Relaxed structures: TiNiSi4

In TiNiSi4, every Ni atom was replaced by Pd, Ir or Pt. Each began in the structure of TiNiSi4, and the atoms and the lattice relaxed within its symmetry.

TiIrSi4 (R-3m), relaxed in PBEsol (Quantum ESPRESSO):
{"group": "R-3m", "cell": {"a": 3.704, "c": 23.524}, "sites": [["Ir", "3a", 0, 0, 0], ["Si", "6c", 0, 0, 0.1041], ["Si", "6c", 0, 0, 0.3855], ["Ti", "3b", 0, 0, 0.5]]}

TiIrSi4 (R-3m), held on the lattice of TiNiSi4, relaxed in PBEsol (Quantum ESPRESSO):
{"group": "R-3m", "cell": {"a": 3.642, "c": 22.635}, "sites": [["Ir", "3a", 0, 0, 0], ["Si", "6c", 0, 0, 0.1059], ["Si", "6c", 0, 0, 0.3864], ["Ti", "3b", 0, 0, 0.5]]}
